Relaxed structures: GeO2

Films of GeO2 with (001) faces were cut to different thicknesses. Each has the bulk's composition, and bare surfaces. The in-plane lattice was held at the bulk's, and all atoms relaxed.

The (001) surface of GeO2 (P41212), 5.4 Å film, relaxed in PBEsol (VASP):
9
Lattice="4.9765 0 0 0 4.9765 0 0 0 17.1849" pbc="T T F"
O 1.808 3.829 6.095
Ge 3.051 3.278 6.994
O 3.623 1.626 7.131
O 3.968 4.06 8.284
Ge 4.17 0.806 8.592
O 0.917 1.008 8.901
O 3.35 1.353 10.054
Ge 1.698 1.925 10.191
O 1.148 3.169 11.089

The (001) surface of GeO2 (P41212), 7.2 Å film, relaxed in PBEsol (VASP):
12
Lattice="4.9765 0 0 0 4.9765 0 0 0 18.9776" pbc="T T F"
O 1.729 3.927 6.194
O 3.586 1.717 7.143
Ge 2.99 3.365 7.058
O 3.998 4.146 8.278
Ge 4.19 0.896 8.57
O 0.923 1.158 8.883
O 3.411 1.33 10.094
Ge 1.702 1.593 10.408
O 1.51 3.319 10.7
O 1.098 0.771 11.834
Ge 0.502 4.1 11.919
O 4.218 3.538 12.783

The (001) surface of GeO2 (P41212), 9.0 Å film, relaxed in PBEsol (VASP):
15
Lattice="4.9765 0 0 0 4.9765 0 0 0 20.7704" pbc="T T F"
O 1.652 3.921 6.179
Ge 2.916 3.365 7.044
O 3.52 1.72 7.132
O 3.907 4.15 8.273
Ge 4.106 0.896 8.566
O 0.84 1.155 8.881
O 3.33 1.378 10.074
Ge 1.616 1.616 10.385
O 1.378 3.33 10.696
O 1.155 0.84 11.89
Ge 0.896 4.106 12.204
O 4.15 3.907 12.498
O 1.72 3.52 13.639
Ge 3.365 2.916 13.726
O 3.921 1.652 14.591
